Relaxed structures: GeS

A uniaxial stress strained GeS along [001]. Positive strain is tensile. The atoms and the rest of the lattice relaxed, so that the only stress is the imposed one.

GeS (Pnma), -1.6% uniaxial strain along [001], relaxed in r2SCAN+rVV10 (our DFT code):
{"group": "Pnma", "cell": {"a": 10.583, "b": 3.629, "c": 4.35}, "sites": [["Ge", "4c", 0.1246, 0.25, 0.1255], ["S", "4c", 0.1521, 0.75, 0.4905]]}

GeS (Pnma), -1.6% uniaxial strain along [001], relaxed in rVV10 (our DFT code):
{"group": "Pnma", "cell": {"a": 10.813, "b": 3.749, "c": 4.345}, "sites": [["Ge", "4c", 0.1253, 0.25, 0.1342], ["S", "4c", 0.1504, 0.75, 0.5075]]}

GeS (Pnma), -1.6% uniaxial strain along [001], relaxed in LDA (VASP) (doubtful: it relaxed to a cell whose proportions differ from the given one's by over 8%):
{"group": "Pnma", "cell": {"a": 10.255, "b": 3.682, "c": 4.02}, "sites": [["Ge", "4c", 0.1193, 0.25, 0.1116], ["S", "4c", 0.1463, 0.75, 0.5094]]}

GeS (Pnma), -0.8% uniaxial strain along [001], relaxed in r2SCAN+rVV10 (our DFT code):
{"group": "Pnma", "cell": {"a": 10.58, "b": 3.617, "c": 4.385}, "sites": [["Ge", "4c", 0.1245, 0.25, 0.1277], ["S", "4c", 0.1522, 0.75, 0.4902]]}

GeS (Pnma), -0.8% uniaxial strain along [001], relaxed in rVV10 (our DFT code):
{"group": "Pnma", "cell": {"a": 10.8, "b": 3.736, "c": 4.38}, "sites": [["Ge", "4c", 0.125, 0.25, 0.1365], ["S", "4c", 0.1505, 0.75, 0.5071]]}

GeS (Pnma), -0.8% uniaxial strain along [001], relaxed in LDA (VASP) (doubtful: it relaxed to a cell whose proportions differ from the given one's by over 8%):
{"group": "Pnma", "cell": {"a": 10.239, "b": 3.671, "c": 4.052}, "sites": [["Ge", "4c", 0.1188, 0.25, 0.1145], ["S", "4c", 0.1464, 0.75, 0.5089]]}

GeS (Pnma), +0.8% uniaxial strain along [001], relaxed in r2SCAN+rVV10 (our DFT code):
{"group": "Pnma", "cell": {"a": 10.574, "b": 3.596, "c": 4.456}, "sites": [["Ge", "4c", 0.1245, 0.25, 0.1319], ["S", "4c", 0.1526, 0.75, 0.4898]]}

GeS (Pnma), +0.8% uniaxial strain along [001], relaxed in rVV10 (our DFT code):
{"group": "Pnma", "cell": {"a": 10.771, "b": 3.712, "c": 4.451}, "sites": [["Ge", "4c", 0.1244, 0.25, 0.1407], ["S", "4c", 0.1509, 0.75, 0.5059]]}

GeS (Pnma), +0.8% uniaxial strain along [001], relaxed in LDA (VASP) (doubtful: it relaxed to a cell whose proportions differ from the given one's by over 8%):
{"group": "Pnma", "cell": {"a": 10.21, "b": 3.65, "c": 4.118}, "sites": [["Ge", "4c", 0.1178, 0.25, 0.1197], ["S", "4c", 0.1468, 0.75, 0.5079]]}

GeS (Pnma), +1.6% uniaxial strain along [001], relaxed in r2SCAN+rVV10 (our DFT code):
{"group": "Pnma", "cell": {"a": 10.572, "b": 3.586, "c": 4.491}, "sites": [["Ge", "4c", 0.1245, 0.25, 0.1341], ["S", "4c", 0.1528, 0.75, 0.4896]]}

GeS (Pnma), +1.6% uniaxial strain along [001], relaxed in rVV10 (our DFT code):
{"group": "Pnma", "cell": {"a": 10.758, "b": 3.701, "c": 4.486}, "sites": [["Ge", "4c", 0.1241, 0.25, 0.1429], ["S", "4c", 0.151, 0.75, 0.5055]]}

GeS (Pnma), +1.6% uniaxial strain along [001], relaxed in LDA (VASP) (doubtful: it relaxed to a cell whose proportions differ from the given one's by over 8%):
{"group": "Pnma", "cell": {"a": 10.194, "b": 3.64, "c": 4.15}, "sites": [["Ge", "4c", 0.1174, 0.25, 0.1223], ["S", "4c", 0.147, 0.75, 0.5075]]}

GeS (Pnma), +1.6% uniaxial strain along [001], other dimensions held, relaxed in r2SCAN+rVV10 (our DFT code):
{"group": "Pnma", "cell": {"a": 10.576, "b": 3.606, "c": 4.491}, "sites": [["Ge", "4c", 0.1247, 0.25, 0.1337], ["S", "4c", 0.1529, 0.75, 0.4885]]}

GeS (Pnma), +1.6% uniaxial strain along [001], other dimensions held, relaxed in rVV10 (our DFT code):
{"group": "Pnma", "cell": {"a": 10.786, "b": 3.724, "c": 4.486}, "sites": [["Ge", "4c", 0.1247, 0.25, 0.1428], ["S", "4c", 0.1513, 0.75, 0.5049]]}

GeS (Pnma), +1.6% uniaxial strain along [001], other dimensions held, relaxed in LDA (VASP) (doubtful: it relaxed to a cell whose proportions differ from the given one's by over 8%):
{"group": "Pnma", "cell": {"a": 10.222, "b": 3.66, "c": 4.15}, "sites": [["Ge", "4c", 0.118, 0.25, 0.1222], ["S", "4c", 0.1471, 0.75, 0.5069]]}
